Crystal record: Zr4I4Br3Cl (P1)

This crystal was derived from ZrICl (C2/m) by rearranging the Cl and I atoms into a pattern of space group Cm, then replacing 75% of the Cl by Br in an ordered pattern.

Method
The geometry is from r2SCAN+D3(BJ) (500 eV cutoff). Values from the hybrid HSE06+D3(BJ) follow a separate relaxation.

Computing times, on virtual CPUs of a shared AMD EPYC server
Method | k-points | One run
r2SCAN+D3(BJ) | 4×4×3 | 2.8 min on 1 CPU
r2SCAN+D3(BJ)-ATM | 4×4×3 | 1.7 min on 1 CPU
HSE06+D3(BJ) | 2×2×2 | 82 s on 1 CPU
One run is the wall time to compute the 12-atom cell from scratch, at fixed geometry with those k-points, plus any analysis of its bands, orbitals and charges, which differs between methods. Semilocal runs correct the energies, forces and stresses of HSE06+D3(BJ) for a coarse k-mesh, and a single run's time leaves them out.

Spin-orbit coupling is left out of the properties listed below, though the crystal holds I. The formation energy's elemental references include the Br2 molecule and the I2 molecule. HSE06+D3(BJ): In tests on layered crystals, this functional made a layer's own lattice about 1% too small, and put the layers about 3% too close. The HSE06+D3(BJ) k-mesh is coarse, which can put its gap about 0.05 eV off.

Properties
Property | Method and value
Band gap (eV) | r2SCAN+D3(BJ) gives 0.40, HSE06+D3(BJ) gives 0.75
Formation energy (eV/atom) | r2SCAN+D3(BJ) gives −1.505, HSE06+D3(BJ) gives −1.518
Volume per atom (Å³) | r2SCAN+D3(BJ) gives 29.45, HSE06+D3(BJ) gives 27.31
Bulk modulus (GPa) | r2SCAN+D3(BJ) gives 25

In r2SCAN+D3(BJ) the gap is indirect; the valence edge is mainly Zr d; the conduction edge is mainly Zr d.

Stability
At 0 K, rVV10 in a DFT program finds no imaginary vibration at the zone centre.

Structure
data_Zr4I4Br3Cl
_symmetry_space_group_name_H-M 'P1'
_symmetry_Int_Tables_number 1
_cell_length_a 7.219
_cell_length_b 7.529
_cell_length_c 7.686
_cell_angle_alpha 89.85
_cell_angle_beta 76.42
_cell_angle_gamma 61.35
loop_
_atom_site_label
_atom_site_fract_x
_atom_site_fract_y
_atom_site_fract_z
Br1 0.0213 0.1072 0.6993
Br2 0.5229 0.1068 0.696
I1 0.4899 0.8883 0.262
I2 0.9907 0.8887 0.2615
Zr1 0.7789 0.691 0.5048
Zr2 0.277 0.6923 0.5049
Zr3 0.7241 0.3082 0.4947
Zr4 0.2206 0.3078 0.4948
Cl1 0.9972 0.3798 0.2519
Br3 0.5044 0.3763 0.2292
I3 0.486 0.6282 0.7994
I4 0.9871 0.6253 0.8013